Crystal record: Y2Al3BN6 (P3m1)

Y2Al3BN6 was derived from In2Al3BN6 (P3m1; itself made from AlN by substitution) by replacing In by Sc, then replacing Sc by Y.

Method
VASP relaxed the cell in PBE, with PBE PAW potentials (B, N, Al, Y_sv), a 520 eV cutoff, Gaussian smearing of 0.02 eV. That geometry also served for the hybrid HSE06 (VASP). A copy was also relaxed with the machine-learned potential MACE-MPA-0.

Computing times, on virtual CPUs of a shared server
Method | k-points | One run
PBE (VASP) | 9×9×2 | 3.3 min on 1 CPU
r2SCAN (VASP) | 9×9×2 | 26 min on 1 CPU
HSE06 (VASP) | 5×5×1 | 15 min on 2 CPUs
MACE-MPA-0 | n/a | under 1 s on 1 CPU
One run is the wall time to compute the 12-atom cell from scratch, at fixed geometry with those k-points, plus any analysis of its bands, orbitals and charges, which differs between methods.

A machine-learned potential finds that this structure, once disturbed, distorts and gains at least 269 meV per atom. The HSE06 k-mesh misses a band edge, which was reached by a step of 0.23 eV along the PBE bands.

Structure
The crystal is trigonal (P3m1). Its primitive cell in extended XYZ format, in Å:
12
Lattice="3.2785 0 0 -1.6393 2.8393 0 0 0 15.8723" pbc="T T T"
B 0 1.893 10.754
N 1.639 0.946 4.55
N 0 1.893 2.097
N 1.639 0.946 10.28
N 0 1.893 6.982
N 1.639 0.946 15.481
N 0 1.893 12.206
Al 1.639 0.946 2.651
Al 0 1.893 5.106
Al 0 1.893 0.201
Y 1.639 0.946 7.969
Y 1.639 0.946 13.146

Properties
Property | Method and value
Band gap (eV) | PBE gives 1.17, HSE06 gives 2.21
Formation energy (eV/atom) | PBE gives −0.950, MACE-MPA-0 gives −0.983
Volume per atom (Å³) | PBE gives 12.31, MACE-MPA-0 gives 12.53
Harmonic-mean electron mass (m_e) | PBE gives 0.251
Harmonic-mean hole mass (m_e) | PBE gives 0.94

In PBE the gap is indirect; the valence edge is mainly N p.

Stability
At 0 K, MACE-MPA-0 finds it unstable, with imaginary vibration at the zone centre (down to 116i cm⁻¹).